Relaxed structures from a DFT study of Ti on Ge's site in GeSe (Pnma)

They can include metastable forms and reference structures, such as a clean host or a free molecule. Learned potentials proposed many of the starting structures, and made any amorphous part.

A periodic cell (Ge47Se48Ti, charge +1, net moment 1 μB), relaxed in r2SCAN+rVV10:
96
Lattice="-10.9665 0 9.0978 10.9665 0 9.0978 0 11.3908 9.0978" pbc="T T T"
Se -1.656 0.961 2.327
Ge -1.376 2.861 4.017
Se 3.809 0.98 4.405
Ge 1.321 0.978 5.038
Ge 1.304 4.738 5.064
Ge -4.123 0.961 6.303
Se 1.581 2.849 6.768
Se 1.582 6.614 6.806
Se -1.628 0.965 6.859
Se -1.628 4.769 6.862
Ge 4.079 2.858 7.365
Ge -1.355 2.868 8.562
Ge -1.38 6.66 8.591
Se -6.933 0.992 9.077
Se 3.837 0.983 9.091
Se 3.826 4.745 9.073
Se -3.888 6.66 9.137
Ti -9.372 0.999 9.187
Se 7.085 2.849 9.166
Se -3.854 2.861 9.157
Ge 1.324 8.522 9.6
Ge 1.334 0.979 9.67
Ge 1.318 4.754 9.671
Ge -4.152 4.76 10.845
Ge -4.078 0.962 10.882
Ge 6.811 0.955 10.886
Ge 6.823 4.761 10.861
Ge -4.145 8.542 10.859
Se -9.407 2.794 11.067
Se 1.55 10.58 11.055
Se -1.593 0.966 11.43
Se 1.586 2.871 11.386
Se -1.65 4.762 11.426
Se 1.579 6.659 11.366
Se -1.637 8.553 11.42
Ge -6.941 2.879 11.809
Ge 4.017 10.488 11.791
Ge 4.081 2.889 11.974
Ge -6.882 6.695 11.976
Ge 4.076 6.667 11.956
Ge -1.401 2.866 13.143
Ge -1.383 6.655 13.122
Ge -1.377 10.453 13.122
Se -7.165 4.731 13.576
Se 3.8 8.631 13.557
Se 3.834 0.979 13.679
Se -3.914 2.871 13.666
Se 7.087 2.865 13.697
Se 3.783 4.769 13.707
Se -3.882 6.65 13.729
Se 7.077 6.656 13.704
Se -7.185 8.591 13.724
Se -3.879 10.446 13.702
Ge 1.305 8.619 14.153
Ge 1.346 0.984 14.26
Ge 1.281 4.817 14.297
Ge -4.232 0.958 15.339
Ge -4.124 4.737 15.416
Ge 6.842 4.754 15.408
Ge -4.128 8.557 15.421
Ge 6.822 8.567 15.39
Se -1.724 0.953 15.932
Se 1.59 6.745 15.898
Se 1.584 10.498 15.865
Se -1.607 4.725 16.004
Se -1.631 8.547 15.97
Se 9.34 8.58 15.984
Se 1.636 2.779 16.077
Ge -6.857 6.612 16.446
Ge 4.116 6.748 16.444
Ge 4.187 2.963 16.488
Ge -6.8 10.411 16.49
Ge 4.084 10.501 16.464
Ge -1.415 2.804 17.667
Ge -1.381 6.656 17.703
Ge -1.359 10.453 17.667
Ge 9.535 10.478 17.669
Se 3.861 4.858 18.157
Se -3.892 6.645 18.231
Se -7.112 8.505 18.158
Se 3.834 8.61 18.171
Se -3.861 10.454 18.254
Se 7.067 10.454 18.262
Ge 1.332 4.849 18.707
Ge 1.33 8.597 18.772
Ge -4.153 8.548 19.936
Se -1.634 4.763 20.509
Se 1.588 6.699 20.477
Se -1.651 8.553 20.517
Se 1.589 10.477 20.485
Ge 4.082 10.46 21.076
Ge -1.387 6.659 22.214
Ge -1.403 10.451 22.235
Se -3.919 10.446 22.75
Ge 1.277 8.543 23.399
Se 1.622 10.582 25.181

A periodic cell (Ge23Se24Ti, charge +2), relaxed in HSE06:
48
Lattice="0 -3.7969 -9.0978 0 -11.3908 0 -10.9665 0 -4.5489" pbc="T T T"
Se -9.373 -12.473 -11.901
Se -9.363 -4.537 -11.854
Se -9.296 -8.507 -11.532
Ge -7.048 -12.336 -10.801
Ge -6.898 -8.512 -10.756
Ge -6.998 -4.618 -10.724
Ge -1.407 -12.421 -9.496
Ge -1.348 -8.638 -9.506
Ge -1.456 -4.833 -9.457
Se -3.878 -12.42 -9.052
Se -7.407 -10.43 -9.127
Se -7.27 -6.578 -9.092
Se -7.585 -2.758 -9.1
Se -3.833 -8.639 -9.028
Se -3.931 -4.851 -9.013
Ge -9.728 -6.58 -8.48
Ge -9.8 -10.415 -8.347
Ge -10.104 -2.94 -8.337
Ge -4.21 -2.924 -7.361
Ge -4.128 -10.534 -7.348
Ge -4.133 -6.77 -7.333
Se -1.643 -10.51 -6.81
Se -1.636 -6.703 -6.772
Se -9.328 -4.767 -6.781
Se -1.736 -2.9 -6.797
Se -9.313 -8.607 -6.595
Se -9.368 -12.177 -6.503
Ge -6.82 -12.372 -6.326
Ge -6.731 -8.405 -6.289
Ge -6.753 -4.669 -6.338
Ge -1.32 -12.389 -5.152
Ge -1.29 -4.769 -5.168
Ge -1.268 -8.626 -5.117
Ti -9.131 -10.392 -4.609
Se -6.798 -10.414 -4.629
Se -7.018 -6.552 -4.611
Se -7.057 -2.832 -4.606
Se -3.725 -12.425 -4.461
Se -3.67 -4.846 -4.462
Se -3.689 -8.652 -4.438
Ge -9.537 -6.536 -4.21
Ge -9.561 -2.86 -4.171
Ge -4.046 -10.548 -2.753
Ge -4.035 -6.757 -2.772
Ge -4.077 -2.958 -2.824
Se -1.63 -10.545 -2.087
Se -1.596 -6.735 -2.107
Se -1.639 -2.923 -2.086

A periodic cell (Ge23Se24Ti, charge +1, net moment 1 μB), relaxed in HSE06:
48
Lattice="0 -3.7969 -9.0978 0 -11.3908 0 -10.9665 0 -4.5489" pbc="T T T"
Ge -9.672 -6.642 -13.097
Ti -10.099 -14.161 -13.001
Se -9.421 -12.237 -11.482
Se -9.282 -8.493 -11.415
Se -9.458 -4.73 -11.438
Ge -6.949 -12.279 -10.869
Ge -6.961 -4.646 -10.851
Ge -6.803 -8.462 -10.816
Ge -1.298 -8.587 -9.529
Se -7.169 -10.387 -9.161
Se -7.239 -2.761 -9.171
Se -7.098 -6.557 -9.125
Se -3.662 -4.799 -9.061
Se -3.711 -12.449 -9.037
Se -3.785 -8.609 -9.042
Ge -9.617 -10.374 -8.577
Ge -9.569 -6.587 -8.583
Ge -9.682 -2.816 -8.535
Ge -4.115 -10.525 -7.371
Ge -4.098 -6.708 -7.375
Ge -3.983 -2.947 -7.368
Se -9.334 -12.278 -6.89
Se -9.35 -8.499 -6.853
Se -9.274 -4.709 -6.885
Se -1.644 -10.459 -6.783
Se -1.628 -6.709 -6.785
Se -1.458 -2.878 -6.808
Ge -6.907 -12.221 -6.169
Ge -6.899 -8.533 -6.163
Ge -6.817 -4.65 -6.243
Ge -1.231 -12.319 -5.116
Ge -1.345 -8.584 -5.072
Ge -1.127 -4.837 -5.135
Se -3.73 -12.46 -4.595
Se -3.834 -8.594 -4.554
Se -7.149 -6.566 -4.57
Se -7.21 -2.773 -4.552
Se -7.582 -10.403 -4.533
Se -3.612 -4.806 -4.459
Ge -9.619 -6.535 -4.038
Ge -4.183 -10.554 -2.939
Ge -4.103 -6.716 -2.832
Ge -4.034 -2.91 -2.832
Se -1.713 -10.493 -2.359
Se -1.614 -6.732 -2.125
Se -1.55 -2.868 -2.147
Ge -1.329 -8.702 -0.627
Ge -1.274 -0.894 -0.628

A periodic cell (Ge23Se24Ti, net moment 2 μB), relaxed in HSE06:
48
Lattice="0 -3.7969 -9.0978 0 -11.3908 0 -10.9665 0 -4.5489" pbc="T T T"
Ge -9.637 -10.401 -13.066
Ge -9.687 -6.629 -13.042
Ti -10.204 -14.213 -12.929
Se -9.39 -12.243 -11.397
Se -9.264 -8.515 -11.4
Se -9.407 -4.786 -11.364
Ge -6.924 -12.292 -10.911
Ge -6.921 -4.681 -10.912
Ge -6.782 -8.479 -10.836
Ge -1.269 -8.567 -9.556
Se -7.104 -10.401 -9.18
Se -7.057 -6.576 -9.157
Se -7.165 -2.799 -9.219
Se -3.708 -12.41 -9.017
Se -3.749 -8.587 -9.021
Se -3.638 -4.788 -9.045
Ge -9.566 -10.39 -8.665
Ge -9.531 -6.61 -8.667
Ge -9.605 -2.829 -8.634
Ge -4.086 -6.691 -7.358
Ge -4.021 -2.927 -7.364
Ge -4.109 -10.499 -7.348
Se -9.307 -12.306 -6.992
Se -9.284 -4.724 -6.956
Se -9.325 -8.507 -6.94
Se -1.641 -10.446 -6.732
Se -1.624 -6.69 -6.737
Se -1.524 -2.868 -6.739
Ge -6.862 -4.677 -6.257
Ge -6.909 -12.213 -6.191
Ge -6.915 -8.575 -6.188
Ge -1.259 -12.312 -5.058
Ge -1.181 -4.818 -5.067
Ge -1.35 -8.57 -5.021
Se -3.768 -12.43 -4.564
Se -7.618 -10.419 -4.591
Se -7.191 -6.591 -4.59
Se -7.248 -2.788 -4.586
Se -3.845 -8.57 -4.538
Se -3.668 -4.783 -4.457
Ge -4.207 -10.52 -2.909
Ge -4.133 -6.697 -2.82
Ge -4.054 -2.886 -2.806
Se -1.729 -10.461 -2.336
Se -1.56 -2.846 -2.157
Se -1.64 -6.697 -2.145
Ge -1.312 -8.647 -0.606
Ge -1.245 -0.88 -0.624

A periodic cell (Ge23Se24Ti, charge -1, net moment 3 μB), relaxed in HSE06:
48
Lattice="0 -3.7969 -9.0978 0 -11.3908 0 -10.9665 0 -4.5489" pbc="T T T"
Ge -9.67 -10.416 -13.068
Ge -9.713 -6.638 -13.051
Ti -10.325 -14.238 -12.816
Se -9.444 -12.239 -11.363
Se -9.253 -8.528 -11.409
Se -9.435 -4.83 -11.336
Ge -6.957 -12.301 -10.983
Ge -6.937 -4.704 -10.994
Ge -6.77 -8.495 -10.863
Se -7.123 -2.821 -9.295
Se -7.086 -10.424 -9.214
Se -7.032 -6.583 -9.2
Se -3.595 -12.425 -8.979
Se -3.692 -8.566 -9.028
Se -3.548 -4.732 -9.019
Ge -9.554 -10.406 -8.711
Ge -9.515 -6.618 -8.73
Ge -9.558 -2.851 -8.709
Ge -4.049 -10.488 -7.358
Ge -4.017 -6.662 -7.366
Ge -3.99 -2.904 -7.321
Se -9.296 -12.341 -7.061
Se -9.318 -8.508 -6.992
Se -9.272 -4.735 -7.006
Se -1.62 -10.439 -6.681
Se -1.599 -6.651 -6.666
Se -1.529 -2.886 -6.624
Ge -6.866 -4.703 -6.265
Ge -6.937 -12.204 -6.188
Ge -6.954 -8.618 -6.187
Ge -1.311 -12.311 -4.979
Ge -1.379 -8.551 -4.961
Ge -1.291 -4.822 -4.88
Se -3.816 -12.406 -4.553
Se -7.741 -10.441 -4.588
Se -7.225 -6.618 -4.601
Se -7.273 -2.804 -4.608
Se -3.882 -8.54 -4.545
Se -3.78 -4.762 -4.442
Ge -4.21 -10.486 -2.903
Ge -4.114 -6.686 -2.79
Ge -4.035 -2.857 -2.76
Se -1.729 -10.434 -2.396
Se -1.631 -6.705 -2.202
Se -1.552 -2.803 -2.183
Ge -1.198 -8.777 -0.556
Ge -1.236 -4.768 -0.573
Ge -1.164 -0.711 -0.59

A periodic cell (Ge23Se24Ti, charge -2, net moment 2 μB), relaxed in HSE06:
48
Lattice="0 -3.7969 -9.0978 0 -11.3908 0 -10.9665 0 -4.5489" pbc="T T T"
Ge -9.761 -10.402 -13.043
Ge -9.827 -6.628 -13.024
Ti -10.262 -14.23 -12.662
Se -9.253 -8.519 -11.391
Se -9.428 -12.198 -11.305
Se -9.413 -4.855 -11.279
Ge -6.927 -12.279 -10.975
Ge -6.912 -4.701 -11.009
Ge -6.758 -8.488 -10.873
Ge -1.077 -12.83 -9.535
Ge -1.066 -4.21 -9.512
Se -7.085 -2.815 -9.297
Se -7.043 -10.41 -9.203
Se -7.02 -6.577 -9.206
Se -3.668 -8.585 -9.073
Se -3.475 -12.464 -9.002
Se -3.444 -4.672 -8.986
Ge -9.506 -6.628 -8.759
Ge -9.527 -10.386 -8.733
Ge -9.534 -2.812 -8.734
Ge -3.958 -10.52 -7.407
Ge -3.905 -6.656 -7.392
Ge -3.949 -2.868 -7.281
Se -9.287 -12.321 -7.073
Se -9.297 -8.504 -7.003
Se -9.3 -4.719 -7.044
Se -1.57 -10.459 -6.679
Se -1.561 -6.648 -6.612
Se -1.529 -2.915 -6.49
Ge -6.901 -4.684 -6.259
Ge -6.952 -12.206 -6.16
Ge -6.957 -8.604 -6.161
Ge -1.398 -8.55 -4.96
Ge -1.342 -12.334 -4.926
Se -3.857 -12.362 -4.569
Se -3.912 -8.604 -4.57
Se -7.289 -6.6 -4.604
Se -3.959 -4.804 -4.612
Ge -1.432 -4.818 -4.567
Se -7.34 -2.8 -4.6
Se -7.759 -10.43 -4.547
Ge -4.191 -6.694 -2.888
Ge -4.133 -2.917 -2.883
Ge -4.119 -10.49 -2.843
Se -1.615 -10.444 -2.449
Se -1.744 -6.695 -2.391
Se -1.693 -2.903 -2.412
Ge -1.29 -4.794 -0.808

A periodic cell (Ge23Se24Ti, charge -3, net moment 1 μB), relaxed in HSE06:
48
Lattice="0 -3.7969 -9.0978 0 -11.3908 0 -10.9665 0 -4.5489" pbc="T T T"
Ge -9.811 -10.419 -13.025
Ge -9.941 -6.598 -12.997
Ti -10.257 -14.237 -12.645
Se -9.255 -8.518 -11.389
Se -9.415 -12.206 -11.315
Se -9.393 -4.844 -11.282
Ge -6.875 -12.283 -10.998
Ge -6.855 -4.717 -11.026
Ge -6.75 -8.492 -10.901
Ge -1.035 -12.82 -9.456
Ge -1.046 -4.212 -9.492
Se -7.037 -2.819 -9.317
Se -7.017 -10.416 -9.222
Se -7.003 -6.586 -9.217
Se -3.668 -8.59 -9.055
Se -3.413 -4.657 -8.979
Se -3.415 -12.456 -8.932
Ge -9.514 -10.392 -8.786
Ge -9.5 -6.616 -8.813
Ge -9.504 -2.804 -8.779
Ge -3.883 -6.641 -7.38
Ge -3.919 -10.52 -7.334
Ge -3.915 -2.87 -7.203
Se -9.294 -12.317 -7.108
Se -9.305 -8.505 -7.052
Se -9.32 -4.713 -7.084
Se -1.534 -10.451 -6.633
Se -1.544 -6.649 -6.61
Se -1.49 -2.927 -6.49
Ge -6.933 -4.682 -6.271
Ge -6.962 -12.218 -6.177
Ge -6.98 -8.611 -6.182
Ge -1.353 -12.338 -4.876
Ge -1.408 -8.548 -4.896
Se -3.872 -12.366 -4.588
Se -7.777 -10.443 -4.558
Se -3.92 -8.607 -4.592
Se -7.336 -6.607 -4.625
Se -3.977 -4.796 -4.635
Ge -1.45 -4.8 -4.579
Se -7.428 -2.799 -4.628
Ge -4.204 -6.71 -2.902
Ge -4.158 -2.905 -2.882
Ge -4.114 -10.491 -2.777
Se -1.633 -10.426 -2.47
Se -1.77 -6.722 -2.377
Se -1.718 -2.891 -2.425
Ge -1.324 -4.796 -0.83

A periodic cell (Ge23Se24Ti, charge -1, net moment 1 μB), relaxed in HSE06:
48
Lattice="0 -3.7969 -9.0978 0 -11.3908 0 -10.9665 0 -4.5489" pbc="T T T"
Ge -9.745 -10.379 -13.081
Ge -9.772 -6.64 -13.043
Ti -10.316 -14.208 -12.668
Se -9.267 -8.518 -11.401
Se -9.456 -12.201 -11.349
Se -9.426 -4.822 -11.319
Ge -6.923 -4.669 -10.972
Ge -6.947 -12.282 -10.944
Ge -6.77 -8.48 -10.872
Ge -1.121 -4.284 -9.556
Se -7.123 -2.795 -9.255
Se -7.081 -10.403 -9.2
Se -7.037 -6.568 -9.198
Se -3.488 -12.465 -9.056
Se -3.674 -8.579 -9.07
Se -3.499 -4.707 -9.008
Ge -9.551 -10.38 -8.677
Ge -9.513 -6.609 -8.721
Ge -9.576 -2.819 -8.681
Ge -3.991 -10.522 -7.435
Ge -3.951 -6.674 -7.376
Ge -3.996 -2.871 -7.346
Se -9.315 -12.325 -7.022
Se -9.307 -8.488 -6.983
Se -9.283 -4.714 -7
Se -1.596 -10.454 -6.717
Se -1.584 -6.648 -6.61
Se -1.567 -2.94 -6.55
Ge -6.871 -4.683 -6.242
Ge -6.968 -12.188 -6.14
Ge -6.96 -8.602 -6.146
Ge -1.323 -12.333 -4.993
Ge -1.403 -8.561 -4.989
Se -3.829 -12.386 -4.567
Se -7.27 -6.6 -4.59
Ge -1.417 -4.857 -4.603
Se -3.936 -4.796 -4.557
Se -7.303 -2.795 -4.578
Se -7.789 -10.417 -4.518
Se -3.908 -8.607 -4.543
Ge -4.128 -10.515 -2.866
Ge -4.159 -6.699 -2.844
Ge -4.095 -2.903 -2.839
Se -1.599 -10.47 -2.442
Se -1.695 -6.685 -2.375
Se -1.642 -2.877 -2.357
Ge -1.27 -4.782 -0.765
Ge -1.099 -9.012 -0.492

A periodic cell (Ge23Se24Ti, charge +2), relaxed in DD-RSH-CAM:
48
Lattice="0 -3.7969 -9.0978 0 -11.3908 0 -10.9665 0 -4.5489" pbc="T T T"
Se -9.373 -12.475 -11.901
Se -9.366 -4.534 -11.855
Se -9.297 -8.507 -11.53
Ge -7.038 -12.336 -10.803
Ge -6.891 -8.511 -10.757
Ge -6.99 -4.618 -10.726
Ge -1.398 -12.421 -9.493
Ge -1.339 -8.638 -9.501
Ge -1.448 -4.833 -9.452
Se -3.878 -12.422 -9.057
Se -7.41 -10.429 -9.125
Se -7.271 -6.578 -9.089
Se -7.587 -2.759 -9.096
Se -3.835 -8.639 -9.033
Se -3.933 -4.851 -9.019
Ge -9.739 -6.58 -8.48
Ge -9.813 -10.417 -8.349
Ge -10.119 -2.939 -8.338
Ge -4.219 -2.926 -7.36
Ge -4.135 -10.535 -7.349
Ge -4.14 -6.771 -7.334
Se -1.64 -10.508 -6.815
Se -1.631 -6.706 -6.777
Se -9.328 -4.766 -6.778
Se -1.734 -2.898 -6.798
Se -9.31 -8.615 -6.585
Se -9.363 -12.171 -6.492
Ge -6.804 -12.369 -6.331
Ge -6.715 -8.403 -6.294
Ge -6.743 -4.668 -6.338
Ge -1.309 -12.386 -5.152
Ge -1.279 -4.77 -5.171
Ge -1.255 -8.627 -5.117
Ti -9.148 -10.392 -4.606
Se -6.814 -10.411 -4.634
Se -7.015 -6.553 -4.607
Se -7.056 -2.829 -4.603
Se -3.724 -12.426 -4.463
Se -3.666 -4.848 -4.463
Se -3.686 -8.654 -4.439
Ge -9.543 -6.537 -4.212
Ge -9.567 -2.859 -4.173
Ge -4.059 -10.549 -2.751
Ge -4.045 -6.759 -2.769
Ge -4.089 -2.959 -2.824
Se -1.633 -10.545 -2.089
Se -1.596 -6.733 -2.108
Se -1.642 -2.923 -2.086

A periodic cell (Ge23Se24Ti, charge +1, net moment 1 μB), relaxed in DD-RSH-CAM:
48
Lattice="0 -3.7969 -9.0978 0 -11.3908 0 -10.9665 0 -4.5489" pbc="T T T"
Ge -9.682 -6.643 -13.097
Ti -10.104 -14.164 -13.001
Se -9.416 -12.23 -11.472
Se -9.281 -8.494 -11.415
Se -9.451 -4.738 -11.431
Ge -6.935 -12.277 -10.868
Ge -6.79 -8.459 -10.815
Ge -6.946 -4.648 -10.85
Ge -1.287 -8.587 -9.525
Se -7.168 -10.383 -9.157
Se -7.241 -2.761 -9.169
Se -7.095 -6.557 -9.12
Se -3.665 -4.803 -9.064
Se -3.723 -12.449 -9.04
Se -3.787 -8.61 -9.044
Ge -9.626 -10.372 -8.578
Ge -9.578 -6.59 -8.582
Ge -9.694 -2.816 -8.534
Ge -4.128 -10.525 -7.369
Ge -4.111 -6.711 -7.374
Ge -3.994 -2.95 -7.367
Se -9.332 -12.277 -6.887
Se -9.272 -4.711 -6.882
Se -1.646 -10.457 -6.785
Se -9.349 -8.5 -6.846
Se -1.631 -6.709 -6.789
Se -1.455 -2.877 -6.813
Ge -6.894 -12.22 -6.171
Ge -6.885 -8.529 -6.164
Ge -6.804 -4.649 -6.244
Ge -1.218 -12.318 -5.116
Ge -1.338 -8.583 -5.07
Ge -1.11 -4.837 -5.138
Se -3.731 -12.463 -4.6
Se -3.838 -8.595 -4.556
Se -7.145 -6.563 -4.568
Se -7.211 -2.773 -4.551
Se -7.58 -10.402 -4.534
Se -3.609 -4.806 -4.462
Ge -9.625 -6.537 -4.038
Ge -4.196 -10.556 -2.938
Ge -4.119 -6.715 -2.833
Ge -4.046 -2.912 -2.832
Se -1.715 -10.492 -2.365
Se -1.619 -6.725 -2.13
Se -1.549 -2.871 -2.149
Ge -1.333 -8.695 -0.631
Ge -1.27 -0.897 -0.631

A periodic cell (Ge23Se24Ti, net moment 2 μB), relaxed in DD-RSH-CAM:
48
Lattice="0 -3.7969 -9.0978 0 -11.3908 0 -10.9665 0 -4.5489" pbc="T T T"
Ge -9.642 -10.402 -13.065
Ge -9.696 -6.63 -13.04
Ti -10.2 -14.21 -12.941
Se -9.378 -12.234 -11.386
Se -9.262 -8.515 -11.399
Se -9.394 -4.793 -11.357
Ge -6.908 -12.287 -10.904
Ge -6.903 -4.683 -10.909
Ge -6.768 -8.477 -10.834
Ge -1.26 -8.567 -9.553
Se -7.099 -10.395 -9.17
Se -7.165 -2.8 -9.215
Se -7.051 -6.577 -9.149
Se -3.654 -4.796 -9.051
Se -3.729 -12.404 -9.023
Se -3.751 -8.59 -9.023
Ge -9.572 -10.389 -8.666
Ge -9.536 -6.614 -8.666
Ge -9.614 -2.828 -8.632
Ge -4.101 -6.695 -7.357
Ge -4.045 -2.929 -7.368
Ge -4.124 -10.498 -7.343
Se -9.302 -12.303 -6.987
Se -9.284 -4.725 -6.953
Se -9.319 -8.51 -6.932
Se -1.643 -10.447 -6.735
Se -1.627 -6.69 -6.743
Se -1.542 -2.868 -6.741
Ge -6.85 -4.677 -6.26
Ge -6.89 -12.216 -6.195
Ge -6.897 -8.567 -6.19
Ge -1.251 -12.314 -5.06
Ge -1.169 -4.816 -5.073
Ge -1.343 -8.57 -5.022
Se -3.771 -12.432 -4.565
Se -7.58 -10.418 -4.589
Se -7.187 -6.586 -4.585
Se -7.247 -2.79 -4.586
Se -3.847 -8.57 -4.539
Se -3.669 -4.785 -4.464
Ge -4.22 -10.522 -2.908
Ge -4.15 -6.695 -2.822
Ge -4.067 -2.892 -2.809
Se -1.731 -10.461 -2.334
Se -1.648 -6.69 -2.151
Se -1.561 -2.851 -2.164
Ge -1.324 -8.63 -0.608
Ge -1.252 -0.895 -0.627

A periodic cell (Ge23Se24Ti, charge -1, net moment 3 μB), relaxed in DD-RSH-CAM:
48
Lattice="0 -3.7969 -9.0978 0 -11.3908 0 -10.9665 0 -4.5489" pbc="T T T"
Ge -9.684 -10.399 -13.067
Ge -9.722 -6.654 -13.053
Ti -10.236 -14.226 -12.819
Se -9.247 -8.523 -11.4
Se -9.437 -12.212 -11.339
Se -9.424 -4.842 -11.319
Ge -6.949 -12.287 -10.951
Ge -6.921 -4.704 -10.97
Ge -6.748 -8.488 -10.847
Se -7.129 -2.818 -9.265
Se -7.083 -10.407 -9.183
Se -7.032 -6.583 -9.173
Se -3.612 -12.428 -8.998
Se -3.693 -8.572 -9.037
Se -3.573 -4.731 -9.032
Ge -9.564 -10.401 -8.688
Ge -9.529 -6.623 -8.706
Ge -9.581 -2.844 -8.69
Ge -4.059 -10.493 -7.366
Ge -4.022 -6.665 -7.372
Ge -3.996 -2.897 -7.32
Se -9.287 -12.338 -7.029
Se -9.315 -8.51 -6.953
Se -9.27 -4.729 -6.988
Se -1.621 -10.444 -6.708
Se -1.601 -6.647 -6.676
Se -1.533 -2.893 -6.618
Ge -6.849 -4.701 -6.261
Ge -6.901 -12.225 -6.2
Ge -6.919 -8.592 -6.194
Ge -1.312 -12.314 -4.988
Ge -1.373 -8.553 -4.979
Ge -1.31 -4.83 -4.853
Se -3.825 -12.399 -4.565
Se -7.665 -10.439 -4.586
Se -3.884 -8.551 -4.561
Se -7.219 -6.613 -4.59
Se -7.264 -2.803 -4.6
Se -3.818 -4.777 -4.481
Ge -4.217 -10.485 -2.902
Ge -4.145 -6.687 -2.81
Ge -4.071 -2.875 -2.79
Se -1.722 -10.435 -2.406
Se -1.655 -6.699 -2.252
Se -1.587 -2.825 -2.24
Ge -1.203 -8.776 -0.561
Ge -1.237 -4.774 -0.616
Ge -1.177 -0.724 -0.595

A periodic cell (Ge23Se24Ti, charge -2, net moment 2 μB), relaxed in DD-RSH-CAM:
48
Lattice="0 -3.7969 -9.0978 0 -11.3908 0 -10.9665 0 -4.5489" pbc="T T T"
Ge -9.773 -10.4 -13.042
Ge -9.842 -6.632 -13.026
Ti -10.227 -14.227 -12.663
Se -9.246 -8.518 -11.387
Se -9.42 -12.187 -11.29
Se -9.404 -4.863 -11.269
Ge -6.915 -12.269 -10.965
Ge -6.896 -4.708 -11.002
Ge -6.742 -8.486 -10.869
Ge -1.083 -4.23 -9.527
Se -7.081 -2.814 -9.291
Se -7.032 -10.401 -9.185
Se -7.01 -6.583 -9.189
Se -3.667 -8.585 -9.076
Se -3.497 -12.464 -9.009
Se -3.467 -4.672 -8.993
Ge -9.51 -6.63 -8.758
Ge -9.53 -10.384 -8.734
Ge -9.538 -2.81 -8.728
Ge -3.968 -10.519 -7.404
Ge -3.915 -6.658 -7.392
Ge -3.969 -2.868 -7.277
Se -9.284 -12.316 -7.063
Se -9.293 -8.507 -6.992
Se -9.3 -4.719 -7.035
Se -1.568 -10.46 -6.686
Se -1.561 -6.647 -6.617
Se -1.539 -2.92 -6.495
Ge -6.888 -4.683 -6.261
Ge -6.931 -12.218 -6.167
Ge -6.938 -8.588 -6.168
Ge -1.391 -8.552 -4.958
Ge -1.34 -12.338 -4.929
Se -3.864 -12.363 -4.577
Se -7.72 -10.43 -4.551
Se -3.918 -8.601 -4.577
Se -7.287 -6.595 -4.599
Se -3.966 -4.81 -4.619
Ge -1.43 -4.816 -4.564
Se -7.339 -2.803 -4.596
Ge -4.211 -6.696 -2.889
Ge -4.148 -2.921 -2.889
Ge -4.135 -10.49 -2.847
Se -1.62 -10.445 -2.46
Se -1.75 -6.696 -2.398
Se -1.697 -2.901 -2.42
Ge -1.28 -4.793 -0.808
Ge -1.094 -9.018 -0.453

A periodic cell (Ge23Se24Ti, charge -3, net moment 1 μB), relaxed in DD-RSH-CAM:
48
Lattice="0 -3.7969 -9.0978 0 -11.3908 0 -10.9665 0 -4.5489" pbc="T T T"
Ge -9.82 -10.412 -13.026
Ge -9.96 -6.607 -13.002
Ti -10.222 -14.235 -12.65
Se -9.244 -8.513 -11.386
Se -9.412 -12.194 -11.303
Se -9.378 -4.853 -11.278
Ge -6.865 -12.272 -10.989
Ge -6.833 -4.724 -11.017
Ge -6.73 -8.49 -10.894
Ge -1.059 -12.807 -9.483
Ge -1.074 -4.23 -9.514
Se -7.033 -2.818 -9.307
Se -7.004 -10.408 -9.198
Se -6.99 -6.593 -9.196
Se -3.667 -8.588 -9.055
Se -3.442 -4.657 -8.983
Se -3.438 -12.454 -8.943
Ge -9.513 -10.389 -8.784
Ge -9.5 -6.615 -8.812
Ge -9.509 -2.804 -8.773
Ge -3.896 -6.646 -7.371
Ge -3.931 -10.518 -7.329
Ge -3.938 -2.865 -7.195
Se -9.294 -12.313 -7.097
Se -9.323 -4.711 -7.075
Se -9.301 -8.505 -7.04
Se -1.53 -10.454 -6.647
Se -1.543 -6.646 -6.618
Se -1.5 -2.932 -6.49
Ge -6.922 -4.684 -6.275
Ge -6.943 -12.231 -6.188
Ge -6.959 -8.596 -6.19
Ge -1.348 -12.34 -4.881
Ge -1.4 -8.55 -4.904
Se -3.876 -12.368 -4.597
Se -7.737 -10.444 -4.561
Se -3.922 -8.606 -4.601
Se -7.331 -6.603 -4.619
Se -3.983 -4.802 -4.639
Ge -1.45 -4.8 -4.575
Se -7.43 -2.803 -4.627
Ge -4.223 -6.716 -2.899
Ge -4.173 -2.908 -2.88
Ge -4.132 -10.497 -2.781
Se -1.634 -10.427 -2.479
Se -1.776 -6.721 -2.387
Se -1.719 -2.886 -2.43
Ge -1.315 -4.793 -0.829

A periodic cell (Ge23Se24Ti, charge -1, net moment 1 μB), relaxed in DD-RSH-CAM:
48
Lattice="0 -3.7969 -9.0978 0 -11.3908 0 -10.9665 0 -4.5489" pbc="T T T"
Ge -9.757 -10.383 -13.08
Ge -9.787 -6.645 -13.045
Ti -10.292 -14.217 -12.663
Se -9.262 -8.52 -11.399
Se -9.448 -12.199 -11.337
Se -9.418 -4.83 -11.312
Ge -6.909 -4.671 -10.968
Ge -6.93 -12.277 -10.942
Ge -6.754 -8.478 -10.869
Ge -1.129 -4.293 -9.559
Se -7.118 -2.793 -9.251
Se -7.076 -10.399 -9.192
Se -7.032 -6.571 -9.186
Se -3.505 -12.464 -9.061
Se -3.67 -8.58 -9.073
Se -3.512 -4.71 -9.013
Ge -9.556 -10.38 -8.677
Ge -9.519 -6.612 -8.717
Ge -9.58 -2.817 -8.679
Ge -4.001 -10.521 -7.432
Ge -3.959 -6.676 -7.375
Ge -4.015 -2.873 -7.345
Se -9.314 -12.323 -7.014
Se -9.307 -8.492 -6.973
Se -9.281 -4.713 -6.994
Se -1.594 -10.453 -6.721
Se -1.583 -6.644 -6.614
Se -1.575 -2.941 -6.558
Ge -6.944 -8.595 -6.151
Ge -6.858 -4.681 -6.241
Ge -6.954 -12.192 -6.143
Ge -1.317 -12.336 -4.995
Ge -1.398 -8.56 -4.987
Se -3.833 -12.388 -4.574
Se -7.269 -6.598 -4.587
Ge -1.416 -4.852 -4.598
Se -3.943 -4.797 -4.563
Se -7.305 -2.794 -4.574
Se -7.772 -10.417 -4.516
Se -3.915 -8.604 -4.548
Ge -4.139 -10.516 -2.867
Ge -4.175 -6.699 -2.846
Ge -4.107 -2.904 -2.843
Se -1.6 -10.469 -2.451
Se -1.698 -6.684 -2.385
Se -1.642 -2.874 -2.365
Ge -1.259 -4.782 -0.768
Ge -1.112 -8.996 -0.501
